Crystal record: KNaTiF6 (P312)

The starting structure is a calculated one from the Alexandria database (agm005068601).

Our DFT code relaxed the cell in r2SCAN, with our DFT code's soft PAW datasets, plane waves to 500 eV, Gaussian smearing of 0.02 eV. That geometry also served for the hybrid HSE06 (our DFT code). A copy was also relaxed with PBEsol (our DFT code) and the machine-learned potential PET-MAD-S 1.6.

Computing times, on virtual CPUs of a shared Intel Xeon server
Method | k-points | One run
r2SCAN (our DFT code) | 6×6×5 | 73 s on 1 CPU
PBEsol (our DFT code) | 6×6×5 | 47 s on 1 CPU
rSCAN (VASP) | 6×6×5 | not given
OFR2 (VASP) | 6×6×5 | not given
HSE06 (our DFT code) | 3×3×3 | 66 s on 1 CPU
M06-SX (VASP) | 3×3×3 | not given
HSE06+BSE (VASP) | 4×4×3 | not given
PET-MAD-S 1.6 | n/a | under 1 s on 1 CPU
One run is the wall time to compute the 9-atom cell from scratch, at fixed geometry with those k-points, plus any analysis of its bands, orbitals and charges, which differs between methods. The time of a method with +BSE in its name includes its semilocal bands and screening, but not the run whose gap it borrows.

The crystal is trigonal (P312). Its primitive cell in extended XYZ format, in Å:
9
Lattice="5.631 0 0 -2.8155 4.8766 0 0 0 5.3724" pbc="T T T"
F 2.105 0.255 3.751
F 4.358 1.695 3.751
F 1.984 2.927 3.751
F 3.647 2.927 1.621
F 3.526 0.255 1.621
F 1.273 1.695 1.621
Na 0 3.251 2.686
K 0 0 0
Ti 2.815 1.626 2.686

K has 6 F at 2.67 Å; Na has 6 F at 2.27 Å; Ti has 6 F at 1.88 Å.

At 0 K, r2SCAN finds no imaginary vibration at the zone centre.

Band gap (eV): r2SCAN gives 5.63, HSE06 gives 7.32, PBEsol gives 5.15
Formation energy (eV/atom): r2SCAN gives −3.485, PBEsol gives −3.245, PET-MAD-S 1.6 gives −3.513
Volume per atom (Å³): r2SCAN gives 16.39, PBEsol gives 16.60, PET-MAD-S 1.6 gives 16.43
Mean static permittivity: r2SCAN gives 5.5, PBEsol gives 5.8
Bulk modulus (GPa): PBEsol gives 23, PET-MAD-S 1.6 gives 27
Mean electronic permittivity: r2SCAN gives 1.97, PBEsol gives 2.03
Shear modulus (GPa): PBEsol gives 11, PET-MAD-S 1.6 gives 12

In r2SCAN the gap is nearly direct; the valence edge is mainly F p; the conduction edge is mainly Ti d. Local-orbital LDA in the program CP2K disagrees on the volume per atom, giving 15.10 Å³. Excitons were added by the Bethe-Salpeter equation (HSE06+BSE, in VASP), on PBEsol bands moved rigidly to the gap of HSE06. In tests, such excitons' binding energies lay up to 35% above those of published calculations. The ions are held still. In a polar crystal their screening weakens the real binding, at times severalfold if it is well under 1 eV. The equation's k-mesh and limited bands can put its refractive index 5% off, or 10% near the absorption edge. HSE06's gap is often 1 to 3 eV too narrow in a wide-gap crystal, and about 1 eV in a thin film, which puts the excitons too low by as much, and an index up to 15% too high. In HSE06+BSE, the lowest direct exciton's binding energy is 4.26 eV, the lowest bright exciton's energy is 4.18 eV and the mean refractive index at 589 nm is 1.53. The binding energy counts from the smallest direct gap, and that exciton is dark or weak.